TaTcIrAl (P42/mmc)

TaTcIrAl was derived from TaTcIrAl (F-43m) by rearranging the Al and Ta atoms into a pattern of space group P42/mmc.

The geometry is from r2SCAN (VASP, 500 eV cutoff) under symmetry constraints. Values from PBEsol (VASP) and the machine-learned potential PET-OMAD-S follow a separate relaxation.

Computing times, on virtual CPUs of a shared Intel Xeon server
Method | k-points | One run
r2SCAN (VASP) | 8×8×6 | 4.1 min on 1 CPU
PBEsol (VASP) | 8×8×6 | 95 s on 1 CPU
LAK (VASP) | 8×8×6 | 7.5 min on 1 CPU
mBEEF (VASP) | 8×8×6 | 4.6 min on 1 CPU
HSE06 (VASP) | 8×8×6 | 29 min on 16 CPUs
PET-OMAD-S | n/a | under 1 s on 1 CPU
One run is the wall time to compute the 8-atom cell from scratch, at fixed geometry with those k-points, plus any analysis of its bands, orbitals and charges, which differs between methods. HSE06 (VASP) takes its exact exchange from every second k-point along each axis.

The density of states is a broadened average over interpolated bands, and can be 20% or more from the value at the Fermi level itself.

The crystal is tetragonal, P42/mmc (No. 131), with a = 4.355 Å, c = 6.277 Å. Its sites are Al 2e (0, 0, 1/4); Ta 2f (1/2, 1/2, 1/4); Tc 2c (0, 1/2, 0); Ir 2d (1/2, 0, 0).

Method | Formation energy (eV/atom) | Volume per atom (Å³) | Bulk modulus (GPa) | Density of states at E_F (states/eV per atom)
r2SCAN | −0.767 | 14.88 | n/a | 0.10
PBEsol | −0.655 | 14.68 | n/a | 0.14
PET-OMAD-S | −0.629 | 14.68 | 247 | n/a

It has no band gap in r2SCAN. It has none in HSE06 either.

At 0 K, PET-OMAD-S finds no imaginary vibration in a supercell of 64 atoms.